Sc4In3GaN8 (Pm)

Sc4In3GaN8 was built from Sc4In3AlN8 (Pm; itself made from ScN by substitution) by replacing Al by Ga.

VASP relaxed the cell in r2SCAN, with PBE PAW potentials (N, Sc_sv, Ga_d, In_d), a 520 eV cutoff, Gaussian smearing of 0.02 eV. That geometry also served for the hybrid PBE0 (VASP). A copy was also relaxed with PBEsol (VASP).

Computing times, on virtual CPUs of a shared Intel Xeon server
Method | k-points | One run
r2SCAN (VASP) | 4×8×2 | 2.9 min on 6 CPUs
PBEsol (VASP) | 4×8×2 | 4.8 min on 2 CPUs
mBJ (VASP) | 4×8×2 | 22 min on 2 CPUs
PBE0 (VASP) | 3×4×1 | 8.3 min on 6 CPUs
One run is the wall time to compute the 16-atom cell from scratch, at fixed geometry with those k-points, plus any analysis of its bands, orbitals and charges, which differs between methods.

The PBE0 k-mesh misses a band edge, which was reached by a step of 0.14 eV along the r2SCAN bands.

The crystal is monoclinic (Pm). Its primitive cell in extended XYZ format, in Å:
16
Lattice="5.5662 0 0.0214 0 3.2128 0 -1.8149 0 10.4542" pbc="T T T"
N 1.884 0 9.153
N 0.905 1.606 6.482
N 0.053 0 3.879
N 4.626 1.606 1.405
N -0.857 1.606 9.119
N 3.785 0 6.466
N 2.802 1.606 3.94
N 1.778 0 1.469
Ga 0.957 1.606 2.702
Sc 1.878 0 5.186
Sc 0.028 0 7.826
Sc -0.89 1.606 5.188
Sc 3.73 0 2.623
In 0 0 0.046
In 2.815 1.606 7.8
In 2.765 1.606 0.046

At 0 K, the machine-learned potential MACE-MPA-0 finds no imaginary vibration in a supercell of 32 atoms.

Property | r2SCAN | PBE0 | PBEsol
Band gap (eV) | 1.52 | 2.90 | 1.06
Formation energy (eV/atom) | −1.071 | n/a | −0.969
Volume per atom (Å³) | 11.69 | n/a | 11.52
Harmonic-mean electron mass (m_e) | 0.261 | n/a | n/a

In r2SCAN the gap is indirect; the valence edge is mainly N p; the conduction edge is mainly Sc d and In s. mBJ in the program VASP disagrees on the harmonic-mean electron mass, giving 0.469 m_e.